Orthorhombic Sr2SnPbO6 from first principles

This crystal was derived from Sr2ZrTiO6 (Pmm2; itself made from PbTiO3 by substitution) by replacing Zr by Sn, then replacing Ti by Pb.

Method
VASP relaxed the cell in PBEsol, with PBE PAW potentials (O, Sr_sv, Sn_d, Pb_d), a 520 eV cutoff, Gaussian smearing of 0.1 eV. That geometry also served for r2SCAN (VASP). A copy was also relaxed with the machine-learned potential SevenNet-0.

Computing times, on virtual CPUs of a shared server
Method | k-points | One run
PBEsol (VASP) | 8×4×8 | 3.8 min on 2 CPUs
r2SCAN (VASP) | 8×4×8 | 5.7 min on 4 CPUs
SevenNet-0 | n/a | under 1 s on 1 CPU
One run is the wall time to compute the 10-atom cell from scratch, at fixed geometry with those k-points, plus any analysis of its bands, orbitals and charges, which differs between methods.

A machine-learned potential finds that this structure, once disturbed, distorts and gains at least 90 meV per atom. The density of states is a broadened average over interpolated bands, and can be 20% or more from the value at the Fermi level itself. The orbitals' densities at the program's own Fermi level add up to more than the PBEsol density of states. Two such values in three are over 10% too low, and some by half. Spin-orbit coupling is left out of the properties listed below, though the crystal holds Pb.

Properties
Method | Band gap (eV) | Formation energy (eV/atom) | Volume per atom (Å³) | Density of states at E_F (states/eV per atom)
PBEsol | 0.00 | −1.995 | 14.41 | 0.02
SevenNet-0 | n/a | −1.927 | 14.98 | n/a
r2SCAN | 0.41 | n/a | n/a | n/a

It has no band gap in PBEsol.

Stability
At 0 K, SevenNet-0 finds it unstable, with imaginary vibration at the zone centre (down to 50i cm⁻¹).

Structure
data_Sr2SnPbO6
_symmetry_space_group_name_H-M 'Pmm2'
_symmetry_Int_Tables_number 25
_cell_length_a 4.122
_cell_length_b 8.315
_cell_length_c 4.205
_cell_angle_alpha 90
_cell_angle_beta 90
_cell_angle_gamma 90
loop_
_atom_site_label
_atom_site_fract_x
_atom_site_fract_y
_atom_site_fract_z
O1 0.5 0.2416 0.4904
O2 0 0 0.4732
O3 0.5 0 0.9566
O4 0 0.5 0.5417
O5 0.5 0.5 0.9631
Pb1 0.5 0.5 0.452
Sr1 0 0.2399 0.9035
Sn1 0.5 0 0.4452